Relaxed structures: Hf12In3Ga

In Hf12In3Ga, one Hf atom in 24 (site 1 of 5) was replaced by Ti, Zr or Nb. All runs used one cell of 32 atoms, in which the atoms and the lattice relaxed.

Ti substituting for Hf (site 1 of 5) in Hf12In3Ga (P4/mmm), 1 in 24, relaxed in r2SCAN:
{"group": "I4/mmm", "cell": {"a": 6.19, "c": 34.938}, "sites": [["Ga", "4d", 0, 0.5, 0.25], ["Hf", "2b", 0, 0, 0.5], ["Hf", "4e", 0, 0, 0.1267], ["Hf", "4e", 0, 0, 0.2497], ["Hf", "4e", 0, 0, 0.3743], ["Hf", "16m", 0.2481, 0.2481, 0.0625], ["Hf", "16m", 0.2492, 0.2492, 0.3101], ["In", "4c", 0, 0.5, 0], ["In", "8g", 0, 0.5, 0.126], ["Ti", "2a", 0, 0, 0]]}

Ti substituting for Hf (site 1 of 5) in Hf12In3Ga (P4/mmm), 1 in 24, relaxed in PBEsol:
{"group": "I4/mmm", "cell": {"a": 6.129, "c": 34.617}, "sites": [["Ga", "4d", 0, 0.5, 0.25], ["Hf", "2b", 0, 0, 0.5], ["Hf", "4e", 0, 0, 0.1265], ["Hf", "4e", 0, 0, 0.2498], ["Hf", "4e", 0, 0, 0.3743], ["Hf", "16m", 0.2481, 0.2481, 0.0625], ["Hf", "16m", 0.2494, 0.2494, 0.3101], ["In", "4c", 0, 0.5, 0], ["In", "8g", 0, 0.5, 0.126], ["Ti", "2a", 0, 0, 0]]}

Zr substituting for Hf (site 1 of 5) in Hf12In3Ga (P4/mmm), 1 in 24, relaxed in r2SCAN:
{"group": "I4/mmm", "cell": {"a": 6.204, "c": 35.058}, "sites": [["Ga", "4d", 0, 0.5, 0.25], ["Hf", "2b", 0, 0, 0.5], ["Hf", "4e", 0, 0, 0.1267], ["Hf", "4e", 0, 0, 0.2502], ["Hf", "4e", 0, 0, 0.3728], ["Hf", "16m", 0.2492, 0.2492, 0.4364], ["Hf", "16m", 0.2495, 0.2495, 0.1903], ["In", "4c", 0, 0.5, 0], ["In", "8g", 0, 0.5, 0.1267], ["Zr", "2a", 0, 0, 0]]}

Zr substituting for Hf (site 1 of 5) in Hf12In3Ga (P4/mmm), 1 in 24, relaxed in PBEsol:
{"group": "I4/mmm", "cell": {"a": 6.144, "c": 34.727}, "sites": [["Ga", "4d", 0, 0.5, 0.25], ["Hf", "2b", 0, 0, 0.5], ["Hf", "4e", 0, 0, 0.1267], ["Hf", "4e", 0, 0, 0.2501], ["Hf", "4e", 0, 0, 0.373], ["Hf", "16m", 0.2493, 0.2493, 0.4365], ["Hf", "16m", 0.2497, 0.2497, 0.1903], ["In", "4c", 0, 0.5, 0], ["In", "8g", 0, 0.5, 0.1267], ["Zr", "2a", 0, 0, 0]]}

Nb substituting for Hf (site 1 of 5) in Hf12In3Ga (P4/mmm), 1 in 24, relaxed in r2SCAN:
{"group": "I4/mmm", "cell": {"a": 6.201, "c": 34.844}, "sites": [["Ga", "4d", 0, 0.5, 0.25], ["Hf", "2b", 0, 0, 0.5], ["Hf", "4e", 0, 0, 0.1266], ["Hf", "4e", 0, 0, 0.2498], ["Hf", "4e", 0, 0, 0.3742], ["Hf", "16m", 0.2479, 0.2479, 0.0622], ["Hf", "16m", 0.2497, 0.2497, 0.31], ["In", "4c", 0, 0.5, 0], ["In", "8g", 0, 0.5, 0.1258], ["Nb", "2a", 0, 0, 0]]}

Nb substituting for Hf (site 1 of 5) in Hf12In3Ga (P4/mmm), 1 in 24, relaxed in PBEsol:
{"group": "I4/mmm", "cell": {"a": 6.141, "c": 34.519}, "sites": [["Ga", "4d", 0, 0.5, 0.25], ["Hf", "2b", 0, 0, 0.5], ["Hf", "4e", 0, 0, 0.1265], ["Hf", "4e", 0, 0, 0.2499], ["Hf", "4e", 0, 0, 0.3742], ["Hf", "16m", 0.248, 0.248, 0.0621], ["Hf", "16m", 0.2498, 0.2498, 0.31], ["In", "4c", 0, 0.5, 0], ["In", "8g", 0, 0.5, 0.1258], ["Nb", "2a", 0, 0, 0]]}
